Relaxed structures: AgGaS2

In AgGaS2, one Ag atom in 10 was replaced by P or Lu. All runs used one cell of 40 atoms, in which the atoms and the lattice relaxed.

AgGaS2 (I-42d), relaxed in r2SCAN+rVV10+SOC:
{"group": "I-42d", "cell": {"a": 5.73, "c": 10.329}, "sites": [["Ag", "4a", 0, 0, 0], ["Ga", "4b", 0, 0, 0.5], ["S", "8d", 0.2119, 0.25, 0.625]]}

P substituting for Ag in AgGaS2 (I-42d), 1 in 10, relaxed in r2SCAN:
40
Lattice="8.5192 -2.9273 5.1155 -8.534 2.8661 5.1059 -2.922 -8.9373 5.1656" pbc="T T T"
Ga -2.929 -0.125 2.546
Ag 0.147 -3.012 2.728
S -1.487 -1.366 3.855
S -4.298 1.12 3.889
S 1.429 -4.826 3.958
Ag -3.163 -2.949 4.941
Ag 2.781 -2.903 5.07
Ga -5.756 -0.111 5.129
Ga -0.011 -0.124 5.088
Ga -0.087 -6.043 5.169
Ag -2.99 -8.803 5.289
S -1.239 -4.239 6.33
S 1.138 -7.512 6.425
S 4.335 -4.504 6.406
S -6.955 1.359 6.373
S -4.557 -1.511 6.479
S 1.244 -1.457 6.475
S -4.65 -7.508 6.633
Ga -5.804 -3.104 7.538
Ag -2.643 -0.127 7.636
Ga -0.011 -9.094 7.702
Ga 0.086 -2.928 7.737
Ag 2.84 -6.081 7.765
P -2.435 -5.41 7.775
S -4.07 -4.239 8.733
S 1.438 -10.322 8.957
S 4.162 -7.823 9.045
S -10.042 -4.391 9.002
S 1.377 -4.331 8.968
S -1.384 -7.978 9.059
S -1.382 -1.779 9.058
Ag -0.737 -5.59 9.694
Ag -5.671 -5.922 10.043
Ga -2.834 -3.014 10.321
Ga 2.723 -9.049 10.369
S -4.116 -7.475 11.431
S 1.476 -7.413 11.377
S -1.718 -4.459 11.703
Ga -2.924 -6.074 12.797
Ag 0.1 -8.912 12.872

P substituting for Ag in AgGaS2 (I-42d), 1 in 10, relaxed in PBEsol:
40
Lattice="8.3855 -2.8721 5.1566 -8.3956 2.8317 5.1509 -2.8594 -8.7482 5.1909" pbc="T T T"
Ga -2.875 -0.115 2.555
Ag 0.134 -2.935 2.727
S -1.47 -1.378 3.888
S -4.215 1.169 3.901
S 1.4 -4.673 3.969
Ag -3.082 -2.906 5.045
Ag 2.726 -2.852 5.119
Ga -0.014 -0.118 5.125
Ga -0.079 -5.918 5.203
Ga -5.646 -0.079 5.164
Ag -2.958 -8.632 5.305
S 4.231 -4.406 6.446
S -1.231 -4.157 6.395
S -6.879 1.361 6.419
S 1.189 -7.359 6.453
S -4.431 -1.455 6.528
S 1.282 -1.399 6.517
S -4.506 -7.313 6.682
Ga -5.722 -3.018 7.594
Ga 0.019 -8.91 7.741
Ag -2.601 -0.103 7.692
Ag 2.806 -5.953 7.804
Ga 0.111 -2.857 7.791
P -2.354 -5.345 7.897
S -4.039 -4.177 8.816
S 1.43 -10.156 9.024
S 1.384 -4.273 9.034
S -1.328 -7.766 9.114
S 4.105 -7.619 9.108
S -9.872 -4.329 9.072
S -1.354 -1.694 9.11
Ag -0.702 -5.414 9.79
Ag -5.557 -5.778 10.113
Ga 2.68 -8.856 10.443
Ga -2.796 -2.939 10.383
S 1.407 -7.222 11.428
S -4.074 -7.304 11.512
S -1.645 -4.344 11.786
Ag 0.118 -8.685 12.95
Ga -2.864 -5.934 12.9

P substituting for Ag in AgGaS2 (I-42d), 1 in 10, relaxed in r2SCAN+rVV10+SOC:
40
Lattice="8.4437 -2.9163 5.0262 -8.4993 2.8407 5.0766 -2.9381 -8.9306 5.13" pbc="T T T"
Ga -2.926 -0.15 2.523
Ag 0.183 -3.002 2.715
S -1.498 -1.407 3.817
S 1.401 -4.839 3.927
S -4.283 1.086 3.878
Ag -3.232 -2.921 4.884
Ag 2.685 -2.873 4.984
Ga -0.041 -0.139 5.032
Ga -0.125 -6.041 5.127
Ga -5.755 -0.131 5.102
Ag -3.052 -8.759 5.24
S -1.27 -4.222 6.23
S 4.256 -4.492 6.288
S -6.962 1.355 6.305
S 1.106 -7.499 6.379
S 1.221 -1.436 6.436
S -4.553 -1.503 6.466
S -4.656 -7.488 6.644
Ga -5.807 -3.118 7.467
Ga -0.054 -9.087 7.623
Ga 0.06 -2.939 7.646
Ag -2.6 -0.121 7.571
Ag 2.841 -6.073 7.684
P -2.44 -5.424 7.662
S -4.087 -4.277 8.632
S 1.378 -10.336 8.866
S -10.02 -4.442 8.939
S 1.331 -4.364 8.863
S -1.438 -7.98 8.972
S 4.1 -7.84 8.953
S -1.408 -1.808 8.973
Ag -0.772 -5.604 9.603
Ag -5.714 -5.892 9.913
Ga -2.868 -3.043 10.214
Ga 2.644 -9.048 10.264
S 1.383 -7.39 11.209
S -4.171 -7.467 11.294
S -1.75 -4.471 11.602
Ga -2.96 -6.097 12.658
Ag 0.112 -8.894 12.76

Lu substituting for Ag in AgGaS2 (I-42d), 1 in 10, relaxed in r2SCAN:
{"group": "I-4", "cell": {"a": 12.887, "c": 10.662}, "sites": [["Ag", "2c", 0, 0.5, 0.25], ["Ag", "8g", 0.0983, 0.1971, 0.756], ["Ag", "8g", 0.1013, 0.6997, 0.4987], ["Ga", "2b", 0, 0, 0.5], ["Ga", "2d", 0, 0.5, 0.75], ["Ga", "8g", 0.103, 0.6941, 0.9937], ["Ga", "8g", 0.105, 0.1998, 0.2558], ["Lu", "2a", 0, 0, 0], ["S", "8g", 0.0358, 0.3587, 0.8744], ["S", "8g", 0.039, 0.8321, 0.1221], ["S", "8g", 0.056, 0.8641, 0.6234], ["S", "8g", 0.0636, 0.3417, 0.374], ["S", "8g", 0.2371, 0.7552, 0.8702]]}

Lu substituting for Ag in AgGaS2 (I-42d), 1 in 10, relaxed in PBEsol:
{"group": "I-4", "cell": {"a": 12.67, "c": 10.73}, "sites": [["Ag", "2c", 0, 0.5, 0.25], ["Ag", "8g", 0.0964, 0.1929, 0.7606], ["Ag", "8g", 0.102, 0.7009, 0.5001], ["Ga", "2b", 0, 0, 0.5], ["Ga", "2d", 0, 0.5, 0.75], ["Ga", "8g", 0.1045, 0.6919, 0.9915], ["Ga", "8g", 0.1066, 0.2016, 0.2556], ["Lu", "2a", 0, 0, 0], ["S", "8g", 0.039, 0.3571, 0.8742], ["S", "8g", 0.0394, 0.8302, 0.1206], ["S", "8g", 0.0548, 0.8617, 0.6249], ["S", "8g", 0.0594, 0.3438, 0.3749], ["S", "8g", 0.242, 0.7508, 0.8688]]}

Lu substituting for Ag in AgGaS2 (I-42d), 1 in 10, relaxed in r2SCAN+rVV10+SOC:
{"group": "I-4", "cell": {"a": 12.827, "c": 10.585}, "sites": [["Ag", "2c", 0, 0.5, 0.25], ["Ag", "8g", 0.0981, 0.1958, 0.7574], ["Ag", "8g", 0.1022, 0.7001, 0.4985], ["Ga", "2b", 0, 0, 0.5], ["Ga", "2d", 0, 0.5, 0.75], ["Ga", "8g", 0.1029, 0.6935, 0.9935], ["Ga", "8g", 0.1049, 0.1999, 0.2556], ["Lu", "2a", 0, 0, 0], ["S", "8g", 0.0367, 0.3584, 0.8742], ["S", "8g", 0.0388, 0.8315, 0.1216], ["S", "8g", 0.0558, 0.8637, 0.6235], ["S", "8g", 0.0625, 0.3418, 0.3742], ["S", "8g", 0.2373, 0.7543, 0.8695]]}
